Trigonal BeZn3S3Se from first principles

This crystal was derived from MgZn3S3Se (P3m1; itself made from ZnS by substitution) by replacing Mg by Be.

How was it computed?
GPAW relaxed the cell in PBEsol, with GPAW's PBE PAW data sets, plane waves to 550 eV, Gaussian smearing of 0.02 eV. That geometry also served for the hybrid HSEsol (VASP). A copy was also relaxed with the machine-learned potential PET-OMat-S.

Computing times, on virtual CPUs of a shared server
Method | k-points | One run
PBEsol (GPAW) | 7×7×2 | 3.2 min on 2 CPUs
HSEsol (VASP) | 4×4×1 | not given
PET-OMat-S | n/a | under 1 s on 1 CPU
One run is the wall time to compute the 8-atom cell from scratch, at fixed geometry with those k-points, plus any analysis of its bands, orbitals and charges, which differs between methods.

The formation energy's elemental references include the S8 molecule.

Where are the atoms?
The crystal is trigonal, P3m1 (No. 156), with a = 3.741 Å, c = 12.373 Å. Its sites are Be 1b (1/3, 2/3, 0.7422); S 1a (0, 0, 0.1879), 1b (1/3, 2/3, 0.4405), 1a (0, 0, 0.6945); Zn 1a (0, 0, 0.0022), 1b (1/3, 2/3, 0.2535), 1a (0, 0, 0.5068); Se 1b (1/3, 2/3, 0.9224). Be has 3 S at 2.24 and 1 Se at 2.23 Å.

What is known of its stability?
At 0 K, PBEsol finds no imaginary vibration at the zone centre.

What does the calculation predict?
Property | Method and value
Band gap (eV) | PBEsol gives 1.94, HSEsol gives 3.08
Formation energy (eV/atom) | PBEsol gives −0.793, PET-OMat-S gives −0.782
Volume per atom (Å³) | PBEsol gives 18.75, PET-OMat-S gives 19.59
Bulk modulus (GPa) | PBEsol gives 78, PET-OMat-S gives 68
Harmonic-mean electron mass (m_e) | PBEsol gives 0.188
Harmonic-mean hole mass (m_e) | PBEsol gives 0.43

In PBEsol the gap is direct; the valence edge is mainly Se p; the conduction edge is mainly Zn s and S s.